Relaxed structures: Rb2PbCdCl6

In Rb2PbCdCl6, every Cl atom was replaced by F, Br or I. Each began in the structure of Rb2PbCdCl6, and the atoms and the lattice relaxed within its symmetry.

Rb2PbCdCl6 (P4/mmm), unstable to distortion according to a learned potential, relaxed in PBEsol (GPAW):
{"group": "P4/mmm", "cell": {"a": 5.449, "c": 10.632}, "sites": [["Cd", "1c", 0.5, 0.5, 0], ["Cl", "2e", 0, 0.5, 0.5], ["Cl", "2f", 0, 0.5, 0], ["Cl", "2h", 0.5, 0.5, 0.2337], ["Pb", "1d", 0.5, 0.5, 0.5], ["Rb", "2g", 0, 0, 0.2231]]}

Rb2PbCdBr6 (P4/mmm), held on the lattice of Rb2PbCdCl6, relaxed in PBEsol (GPAW):
{"group": "P4/mmm", "cell": {"a": 5.449, "c": 10.632}, "sites": [["Br", "2e", 0, 0.5, 0.5], ["Br", "2f", 0, 0.5, 0], ["Br", "2h", 0.5, 0.5, 0.2397], ["Cd", "1c", 0.5, 0.5, 0], ["Pb", "1d", 0.5, 0.5, 0.5], ["Rb", "2g", 0, 0, 0.2326]]}
